Relaxed structures: ZrTi3N4

In ZrTi3N4, one Zr atom in 4 was replaced by Mo or Hf. All runs used one cell of 32 atoms, in which the atoms and the lattice relaxed.

Mo substituting for Zr in ZrTi3N4 (Pm-3m), 1 in 4, relaxed in r2SCAN (VASP):
{"group": "Im-3m", "cell": {"a": 8.654}, "sites": [["Mo", "2a", 0, 0, 0], ["N", "8c", 0.25, 0.25, 0.25], ["N", "12d", 0, 0.25, 0.5], ["N", "12e", 0, 0, 0.2485], ["Ti", "24h", 0, 0.2471, 0.2471], ["Zr", "6b", 0, 0, 0.5]]}

Mo substituting for Zr in ZrTi3N4 (Pm-3m), 1 in 4, relaxed in PBEsol (VASP):
{"group": "Im-3m", "cell": {"a": 8.586}, "sites": [["Mo", "2a", 0, 0, 0], ["N", "8c", 0.25, 0.25, 0.25], ["N", "12d", 0, 0.25, 0.5], ["N", "12e", 0, 0, 0.2475], ["Ti", "24h", 0, 0.2477, 0.2477], ["Zr", "6b", 0, 0, 0.5]]}

Hf substituting for Zr in ZrTi3N4 (Pm-3m), 1 in 4, relaxed in r2SCAN (VASP):
{"group": "Im-3m", "cell": {"a": 8.687}, "sites": [["Hf", "2a", 0, 0, 0], ["N", "8c", 0.25, 0.25, 0.25], ["N", "12d", 0, 0.25, 0.5], ["N", "12e", 0, 0, 0.2476], ["Ti", "24h", 0, 0.2506, 0.2506], ["Zr", "6b", 0, 0, 0.5]]}

Hf substituting for Zr in ZrTi3N4 (Pm-3m), 1 in 4, relaxed in PBEsol (VASP):
{"group": "Im-3m", "cell": {"a": 8.622}, "sites": [["Hf", "2a", 0, 0, 0], ["N", "8c", 0.25, 0.25, 0.25], ["N", "12d", 0, 0.25, 0.5], ["N", "12e", 0, 0, 0.248], ["Ti", "24h", 0, 0.2505, 0.2505], ["Zr", "6b", 0, 0, 0.5]]}
